Relaxed structures: Na3LiS4

The amount of N in Na3LiS4 was varied, by putting it in place of one S atom (site 4 of 8) in cells of 48 and 16 atoms. In each cell the atoms and the lattice relaxed.

Na3LiS4 (P3m1), relaxed in PBEsol (VASP):
{"group": "P3m1", "cell": {"a": 4.346, "c": 19.933}, "sites": [["Li", "1a", 0, 0, 0.0025], ["Li", "1c", "2/3", "1/3", 0.3747], ["Na", "1a", 0, 0, 0.4924], ["Na", "1b", "1/3", "2/3", 0.257], ["Na", "1b", "1/3", "2/3", 0.7481], ["Na", "1c", "2/3", "1/3", 0.1287], ["Na", "1c", "2/3", "1/3", 0.6204], ["Na", "1c", "2/3", "1/3", 0.8761], ["S", "1a", 0, 0, 0.2027], ["S", "1a", 0, 0, 0.3116], ["S", "1a", 0, 0, 0.694], ["S", "1a", 0, 0, 0.8024], ["S", "1b", "1/3", "2/3", 0.056], ["S", "1b", "1/3", "2/3", 0.4378], ["S", "1b", "1/3", "2/3", 0.5466], ["S", "1b", "1/3", "2/3", 0.9489]]}

N substituting for S (site 4 of 8) in Na3LiS4 (P3m1), 4.17% N, spin-polarized, relaxed in PBEsol (VASP):
{"group": "P31m", "cell": {"a": 7.495, "c": 19.815}, "sites": [["Li", "3c", 0, 0.3335, 0.3748], ["Li", "3c", 0, 0.6657, 0.9998], ["N", "1a", 0, 0, 0.9523], ["Na", "1a", 0, 0, 0.2565], ["Na", "1a", 0, 0, 0.7497], ["Na", "2b", "1/3", "2/3", 0.256], ["Na", "2b", "1/3", "2/3", 0.7513], ["Na", "3c", 0, 0.2973, 0.8815], ["Na", "3c", 0, 0.3297, 0.1274], ["Na", "3c", 0, 0.3344, 0.6222], ["Na", "3c", 0, 0.6668, 0.493], ["S", "1a", 0, 0, 0.0373], ["S", "1a", 0, 0, 0.4376], ["S", "1a", 0, 0, 0.5472], ["S", "2b", "1/3", "2/3", 0.0557], ["S", "2b", "1/3", "2/3", 0.4372], ["S", "2b", "1/3", "2/3", 0.5468], ["S", "2b", "1/3", "2/3", 0.9481], ["S", "3c", 0, 0.6605, 0.8046], ["S", "3c", 0, 0.6662, 0.2005], ["S", "3c", 0, 0.6673, 0.3102], ["S", "3c", 0, 0.6676, 0.6956]]}

N substituting for S (site 4 of 8) in Na3LiS4 (P3m1), 12.5% N, spin-polarized, relaxed in PBEsol (VASP):
16
Lattice="4.2853 0 0 -2.1426 3.7111 0 0 0 19.6001" pbc="T T T"
S 0 2.474 0.781
Na 2.143 1.237 2.454
S 0 0 3.862
Na 0 2.474 4.987
S 0 0 6.047
Li 2.143 1.237 7.342
S 0 2.474 8.569
Na 0 0 9.68
S 0 2.474 10.744
Na 2.143 1.237 12.252
S 0 0 13.713
Na 0 2.474 14.823
S 0 0 15.88
Na 2.143 1.237 17.34
N 0 2.474 18.709
Li 0 0 19.419
